Relaxed structures: SrScPO

In SrScPO, one O atom in 8 was replaced by N, S or Cl. All runs used one cell of 32 atoms, in which the atoms and the lattice relaxed.

SrScPO (Pmc21), relaxed in r2SCAN+D3(BJ):
{"group": "Pmc2_1", "cell": {"a": 4.511, "b": 6.802, "c": 6.097}, "sites": [["O", "2b", 0.5, 0.3706, 0.0801], ["P", "2a", 0, 0.232, 0.5088], ["Sc", "2b", 0.5, 0.3784, 0.4116], ["Sr", "2a", 0, 0.2158, 0.0015]]}

N substituting for O in SrScPO (Pmc21), 1 in 8, relaxed in r2SCAN:
32
Lattice="-9.198 0 0 -4.599 -6.7877 6.1009 4.599 6.7938 6.1077" pbc="T T T"
O -2.3 -2.558 2.559
O -6.898 -2.547 2.567
P -4.56 1.544 3.003
P -0.039 1.544 3.003
Sr -9.215 -1.525 3.052
Sr -4.582 -1.525 3.052
Sc -6.898 2.5 3.579
Sc -2.299 2.538 3.592
O -11.497 -4.23 5.567
O -6.898 -4.236 5.606
N -6.898 2.585 5.571
O -2.299 2.574 5.602
Sr -9.205 -5.244 6.096
Sr -4.592 -5.244 6.096
P -9.191 -1.579 6.077
P -4.605 -1.579 6.077
Sr -4.634 1.52 6.108
Sr 0.035 1.52 6.108
P -4.559 5.279 6.095
P -0.04 5.279 6.095
Sc -6.898 -2.537 6.647
Sc -2.299 -2.531 6.617
Sc -2.299 4.264 6.648
Sc 2.299 4.276 6.587
O -2.299 -2.547 8.619
O -6.898 -2.536 8.663
P -4.581 1.553 9.136
P -0.018 1.553 9.136
Sr -9.218 -1.542 9.171
Sr -4.579 -1.542 9.171
Sc -6.898 2.524 9.645
Sc -2.299 2.543 9.694

N substituting for O in SrScPO (Pmc21), 1 in 8, relaxed in PBEsol:
32
Lattice="-9.2622 0 0 -4.6311 -6.5949 6.0296 4.6311 6.6031 6.0389" pbc="T T T"
O -6.947 -2.452 2.544
O -2.316 -2.464 2.526
Sr -9.279 -1.515 3.017
Sr -4.614 -1.515 3.017
P -4.593 1.52 2.974
P -0.038 1.52 2.974
Sc -6.947 2.402 3.529
Sc -2.316 2.447 3.551
O -11.578 -4.127 5.498
O -6.947 -4.138 5.546
N -6.947 2.492 5.51
O -2.316 2.472 5.547
Sr -9.271 -5.062 6.028
Sr -4.622 -5.062 6.028
P -9.255 -1.547 6.009
P -4.639 -1.547 6.009
Sr -4.67 1.519 6.039
Sr 0.039 1.519 6.039
P -4.59 5.113 6.026
P -0.041 5.113 6.026
Sc -2.316 -2.431 6.53
Sc 2.316 4.186 6.504
Sc -6.947 -2.439 6.567
Sc -2.316 4.163 6.57
O -2.316 -2.456 8.517
O -6.947 -2.438 8.567
P -4.613 1.525 9.035
P -0.018 1.525 9.035
Sr -9.284 -1.534 9.067
Sr -4.609 -1.534 9.067
Sc -6.947 2.428 9.523
Sc -2.316 2.448 9.581

N substituting for O in SrScPO (Pmc21), 1 in 8, relaxed in r2SCAN+D3(BJ):
32
Lattice="-9.2185 0 0 -4.6093 -6.6862 6.0725 4.6093 6.6943 6.0818" pbc="T T T"
O -2.305 -2.51 2.548
O -6.914 -2.496 2.561
Sr -9.236 -1.515 3.039
Sr -4.592 -1.515 3.039
P -4.57 1.528 2.988
P -0.039 1.528 2.988
Sc -6.914 2.446 3.56
Sc -2.305 2.489 3.577
O -11.523 -4.176 5.54
N -6.914 2.539 5.548
O -6.914 -4.184 5.585
O -2.305 2.521 5.584
P -9.211 -1.559 6.048
P -4.617 -1.559 6.048
Sr -9.227 -5.151 6.069
Sr -4.601 -5.151 6.069
Sr -4.643 1.512 6.082
Sr 0.034 1.512 6.082
P -4.568 5.197 6.066
P -0.041 5.197 6.066
Sc -6.914 -2.483 6.618
Sc -2.305 -2.476 6.582
Sc -2.305 4.214 6.62
Sc 2.305 4.231 6.555
O -6.914 -2.483 8.629
O -2.305 -2.499 8.579
Sr -9.24 -1.532 9.131
Sr -4.588 -1.532 9.131
P -4.59 1.536 9.093
P -0.02 1.536 9.093
Sc -6.914 2.471 9.597
Sc -2.305 2.493 9.652

N substituting for O in SrScPO (Pmc21), 1 in 8, relaxed in HSE06:
32
Lattice="-9.1566 0 0 -4.5783 -6.8426 6.1023 4.5783 6.8301 6.0884" pbc="T T T"
O -6.867 -2.582 2.564
O -2.289 -2.587 2.562
P -4.543 1.538 2.992
P -0.035 1.538 2.992
Sr -9.174 -1.527 3.054
Sr -4.561 -1.527 3.054
Sc -6.867 2.526 3.572
Sc -2.289 2.556 3.581
O -11.446 -4.255 5.563
O -6.867 -4.262 5.599
N -6.867 2.603 5.557
O -2.289 2.598 5.581
Sr -9.164 -5.297 6.087
Sr -4.571 -5.297 6.087
P -9.149 -1.593 6.075
P -4.586 -1.593 6.075
Sr -4.622 1.501 6.093
Sr 0.044 1.501 6.093
P -4.541 5.313 6.084
P -0.038 5.313 6.084
Sc -6.867 -2.576 6.647
Sc -2.289 -2.567 6.617
Sc -2.289 4.272 6.637
Sc 2.289 4.282 6.58
O -2.289 -2.585 8.61
O -6.867 -2.583 8.654
P -4.561 1.543 9.118
P -0.018 1.543 9.118
Sr -9.177 -1.547 9.158
Sr -4.558 -1.547 9.158
Sc -6.867 2.541 9.63
Sc -2.289 2.556 9.677

S substituting for O in SrScPO (Pmc21), 1 in 8, relaxed in r2SCAN:
32
Lattice="-9.2558 0 0 -4.6279 -6.8476 6.1108 4.6279 6.8699 6.1353" pbc="T T T"
O -6.942 -2.536 2.542
O -2.314 -2.489 2.614
P -4.581 1.593 3.016
P -0.047 1.593 3.016
Sr -9.228 -1.501 3.077
Sr -4.656 -1.501 3.077
Sc -6.942 2.461 3.412
Sc -2.314 2.62 3.553
O -11.57 -4.287 5.515
O -6.942 -4.223 5.612
O -2.314 2.669 5.587
S -6.942 2.302 5.882
Sr -9.247 -5.278 6.078
Sr -4.637 -5.278 6.078
P -9.276 -1.639 6.096
P -4.608 -1.639 6.096
P -4.613 5.38 6.13
P -0.015 5.38 6.13
Sr -4.347 1.376 6.17
Sr -0.281 1.376 6.17
Sc -2.314 -2.604 6.581
Sc -6.942 -2.526 6.647
Sc -2.314 4.38 6.652
Sc 2.314 4.557 6.763
O -2.314 -2.638 8.614
O -6.942 -2.512 8.671
Sr -9.289 -1.536 9.198
Sr -4.595 -1.536 9.198
P -4.582 1.602 9.163
P -0.046 1.602 9.163
Sc -6.942 2.567 9.617
Sc -2.314 2.62 9.722

S substituting for O in SrScPO (Pmc21), 1 in 8, relaxed in PBEsol:
32
Lattice="-9.3753 0 0 -4.6876 -6.5964 6.0482 4.6876 6.6009 6.0534" pbc="T T T"
O -7.031 -2.405 2.51
O -2.344 -2.392 2.587
Sr -9.362 -1.503 3.043
Sr -4.701 -1.503 3.043
P -4.646 1.559 2.99
P -0.042 1.559 2.99
Sc -7.031 2.322 3.381
Sc -2.344 2.499 3.48
O -11.719 -4.174 5.454
O -2.344 2.568 5.497
O -7.031 -4.071 5.559
S -7.031 2.093 5.84
Sr -9.358 -5.041 6.021
Sr -4.705 -5.041 6.021
P -9.407 -1.602 6.03
P -4.656 -1.602 6.03
P -4.691 5.116 6.049
P 0.003 5.116 6.049
Sr -4.395 1.39 6.099
Sr -0.293 1.39 6.099
Sc -2.344 -2.494 6.504
Sc -7.031 -2.362 6.554
Sc -2.344 4.265 6.556
Sc 2.344 4.362 6.667
O -2.344 -2.535 8.525
O -7.031 -2.384 8.558
Sr -9.419 -1.537 9.088
Sr -4.644 -1.537 9.088
P -4.637 1.559 9.063
P -0.051 1.559 9.063
Sc -7.031 2.405 9.49
Sc -2.344 2.492 9.602

S substituting for O in SrScPO (Pmc21), 1 in 8, relaxed in r2SCAN+D3(BJ):
32
Lattice="-9.3146 0 0 -4.6573 -6.7112 6.086 4.6573 6.7236 6.0999" pbc="T T T"
O -6.986 -2.464 2.53
O -2.329 -2.439 2.605
P -4.611 1.571 3.002
P -0.046 1.571 3.002
Sr -9.296 -1.5 3.063
Sr -4.676 -1.5 3.063
Sc -6.986 2.381 3.404
Sc -2.329 2.555 3.518
O -11.643 -4.229 5.493
O -2.329 2.621 5.546
O -6.986 -4.139 5.594
S -6.986 2.186 5.872
Sr -9.3 -5.151 6.057
Sr -4.672 -5.151 6.057
P -9.343 -1.618 6.066
P -4.629 -1.618 6.066
Sr -4.364 1.377 6.14
Sr -0.293 1.377 6.14
P -4.654 5.242 6.092
P -0.003 5.242 6.092
Sc -2.329 -2.545 6.551
Sc -6.986 -2.432 6.607
Sc -2.329 4.324 6.609
Sc 2.329 4.453 6.722
O -2.329 -2.584 8.582
O -6.986 -2.439 8.624
P -4.607 1.574 9.12
P -0.05 1.574 9.12
Sr -9.354 -1.532 9.153
Sr -4.618 -1.532 9.153
Sc -6.986 2.474 9.564
Sc -2.329 2.548 9.672

S substituting for O in SrScPO (Pmc21), 1 in 8, relaxed in HSE06:
32
Lattice="-9.1872 0 0 -4.5936 -6.9205 6.0973 4.5936 6.9455 6.1246" pbc="T T T"
O -6.89 -2.579 2.537
O -2.297 -2.521 2.607
P -4.547 1.599 3.007
P -0.046 1.599 3.007
Sr -9.154 -1.488 3.069
Sr -4.627 -1.488 3.069
Sc -6.89 2.51 3.406
Sc -2.297 2.659 3.557
O -11.484 -4.314 5.501
O -6.89 -4.262 5.597
O -2.297 2.698 5.583
S -6.89 2.355 5.87
Sr -9.181 -5.36 6.061
Sr -4.6 -5.36 6.061
P -9.202 -1.642 6.081
P -4.578 -1.642 6.081
P -4.574 5.454 6.117
P -0.019 5.454 6.117
Sr -4.321 1.367 6.156
Sr -0.273 1.367 6.156
Sc -6.89 -2.579 6.641
Sc -2.297 -2.641 6.568
Sc -2.297 4.402 6.646
Sc 2.297 4.603 6.755
O -2.297 -2.674 8.591
O -6.89 -2.557 8.657
P -4.55 1.607 9.143
P -0.044 1.607 9.143
Sr -9.217 -1.526 9.177
Sr -4.563 -1.526 9.177
Sc -6.89 2.619 9.602
Sc -2.297 2.661 9.706

Cl substituting for O in SrScPO (Pmc21), 1 in 8, relaxed in r2SCAN:
32
Lattice="-9.4567 0 0 -4.7283 -6.6573 6.145 4.7283 6.6276 6.1114" pbc="T T T"
O -7.093 -2.472 2.538
O -2.364 -2.419 2.629
Sr -9.418 -1.515 3.09
Sr -4.767 -1.515 3.09
P -4.696 1.579 3.067
P -0.032 1.579 3.067
Sc -7.093 2.354 3.311
Sc -2.364 2.503 3.53
O -11.821 -4.189 5.564
O -7.093 -4.131 5.627
O -2.364 2.565 5.585
Cl -7.093 2.08 5.903
Sr -9.443 -5.109 6.128
Sr -4.742 -5.109 6.128
P -9.466 -1.615 6.109
P -4.719 -1.615 6.109
P -4.752 5.076 6.105
P 0.024 5.076 6.105
Sr -4.409 1.381 6.173
Sr -0.319 1.381 6.173
Sc -2.364 -2.475 6.559
Sc -7.093 -2.426 6.644
Sc -2.364 4.276 6.633
Sc 2.364 4.437 6.789
O -2.364 -2.566 8.58
O -7.092 -2.456 8.666
Sr -9.489 -1.565 9.188
Sr -4.696 -1.565 9.188
P -4.705 1.555 9.175
P -0.023 1.555 9.175
Sc -7.092 2.416 9.666
Sc -2.364 2.456 9.714

Cl substituting for O in SrScPO (Pmc21), 1 in 8, relaxed in PBEsol:
32
Lattice="-9.4762 0 0 -4.7381 -6.4991 6.0841 4.7381 6.4527 6.032" pbc="T T T"
O -7.107 -2.389 2.506
O -2.369 -2.354 2.604
P -4.712 1.549 3.032
P -0.026 1.549 3.032
Sr -9.448 -1.509 3.055
Sr -4.766 -1.509 3.055
Sc -7.107 2.29 3.296
Sc -2.369 2.426 3.467
O -11.845 -4.126 5.516
O -2.369 2.499 5.502
O -7.107 -4.048 5.576
Cl -7.107 1.928 5.858
P -9.49 -1.59 6.039
P -4.724 -1.59 6.039
P -4.774 4.908 6.023
P 0.036 4.908 6.023
Sr -9.458 -4.972 6.07
Sr -4.756 -4.972 6.07
Sr -4.415 1.381 6.102
Sr -0.323 1.381 6.102
Sc -2.369 -2.409 6.485
Sc -2.369 4.203 6.539
Sc -7.107 -2.335 6.56
Sc 2.369 4.286 6.692
O -2.369 -2.49 8.492
O -7.107 -2.376 8.565
Sr -9.513 -1.553 9.082
Sr -4.702 -1.553 9.082
P -4.714 1.52 9.073
P -0.024 1.52 9.073
Sc -7.107 2.314 9.551
Sc -2.369 2.372 9.596

Cl substituting for O in SrScPO (Pmc21), 1 in 8, relaxed in r2SCAN+D3(BJ):
32
Lattice="-9.4677 0 0 -4.7339 -6.5654 6.1192 4.7339 6.5266 6.0755" pbc="T T T"
O -7.101 -2.424 2.525
O -2.367 -2.384 2.623
P -4.703 1.558 3.049
P -0.031 1.558 3.049
Sr -9.436 -1.51 3.075
Sr -4.766 -1.51 3.075
Sc -7.101 2.305 3.303
Sc -2.367 2.456 3.498
O -11.835 -4.154 5.547
O -2.367 2.535 5.544
O -7.101 -4.08 5.608
Cl -7.101 1.993 5.888
Sr -9.45 -5.032 6.106
Sr -4.751 -5.032 6.106
P -9.481 -1.596 6.076
P -4.721 -1.596 6.076
Sr -4.409 1.382 6.142
Sr -0.325 1.382 6.142
P -4.766 4.983 6.065
P 0.032 4.983 6.065
Sc -2.367 -2.435 6.528
Sc -7.101 -2.366 6.606
Sc -2.367 4.243 6.589
Sc 2.367 4.358 6.747
O -2.367 -2.526 8.544
O -7.101 -2.406 8.622
Sr -9.503 -1.557 9.143
Sr -4.698 -1.557 9.143
P -4.709 1.53 9.129
P -0.025 1.53 9.129
Sc -7.101 2.35 9.616
Sc -2.367 2.404 9.663

Cl substituting for O in SrScPO (Pmc21), 1 in 8, relaxed in HSE06:
32
Lattice="-9.4392 0 0 -4.7196 -6.6794 6.1322 4.7196 6.6547 6.1042" pbc="T T T"
O -7.079 -2.499 2.535
O -2.36 -2.437 2.62
Sr -9.395 -1.501 3.083
Sr -4.764 -1.501 3.083
P -4.684 1.589 3.07
P -0.036 1.589 3.07
Sc -7.079 2.354 3.285
Sc -2.36 2.517 3.537
O -11.799 -4.183 5.543
O -7.079 -4.132 5.612
O -2.36 2.582 5.586
Cl -7.079 2.12 5.881
Sr -9.429 -5.138 6.117
Sr -4.729 -5.138 6.117
P -9.446 -1.611 6.098
P -4.713 -1.611 6.098
P -4.742 5.102 6.097
P 0.022 5.102 6.097
Sr -4.406 1.385 6.164
Sr -0.314 1.385 6.164
Sc -2.36 -2.484 6.543
Sc -7.079 -2.444 6.639
Sc -2.36 4.286 6.632
Sc 2.36 4.467 6.787
O -2.36 -2.592 8.551
O -7.079 -2.476 8.651
Sr -9.473 -1.569 9.172
Sr -4.686 -1.569 9.172
P -4.697 1.551 9.163
P -0.023 1.551 9.163
Sc -7.079 2.438 9.65
Sc -2.36 2.471 9.704
